Computed properties of Nb3V (Cmcm)

The starting structure is a calculated one from the Alexandria database (agm003297029).

The geometry is from PBEsol (our DFT code, 420 eV cutoff) under symmetry constraints. Values from the machine-learned potential MACE-MPA-0 follow a separate relaxation.

Computing times, on virtual CPUs of a shared AMD EPYC server
Method | k-points | One run
PBEsol (our DFT code) | 6×6×12 | 35 s on 1 CPU
r2SCAN (our DFT code) | 6×6×12 | 66 s on 1 CPU
MVS (VASP) | 6×6×12 | not given
HSE06 (our DFT code) | 5×5×10 | 44 s on 6 CPUs
HISS (our DFT code) | 5×5×10 | 65 s on 6 CPUs
MACE-MPA-0 | n/a | under 1 s on 1 CPU
One run is the wall time to compute the 8-atom cell from scratch, at fixed geometry with those k-points, plus any analysis of its bands, orbitals and charges, which differs between methods.

The resistivity is only the part that phonons cause in a perfect, ordered crystal, by the Boltzmann equation with harmonic phonons and no thermal expansion. In tests, half of 74 compounds measured 1.1 to 2 times r2SCAN's value, or 1.2 to 2.1 times PBEsol's, in part from their defects. A quarter measured more, carbides often several times as much, and a few about a third less than was computed. With a mean free path under about 3 nm a real metal's resistivity begins to saturate. That is left out, and may be why PBEsol puts titanium's and vanadium's about 25% high. The mean over directions is the inverse of the mean conductivity, and is near a polycrystal's value.

Orthorhombic, Cmcm (No. 63), with a = 8.929 Å, b = 9.166 Å, c = 3.210 Å
V 4c (0, 0.381, 1/4)
Nb 4c (0, 0.129, 3/4), 8g (0.257, 0.124, 1/4)

At 0 K, PBEsol finds no imaginary vibration in a supercell of 128 atoms, though MACE-MPA-0 finds almost no stiffness against one strain. In PBEsol it is unstable against its elements.

Method | Formation energy (eV/atom) | Volume per atom (Å³) | Resistivity from phonons at 300 K (mean over directions), in μΩ cm | Bulk modulus (GPa)
PBEsol | 0.042 | 16.42 | 31.31 | 183
MACE-MPA-0 | 0.027 | 17.08 | n/a | n/a

It has no band gap in PBEsol, and the states at the Fermi level are mainly Nb d and V d. It has none in HSE06 or HISS either.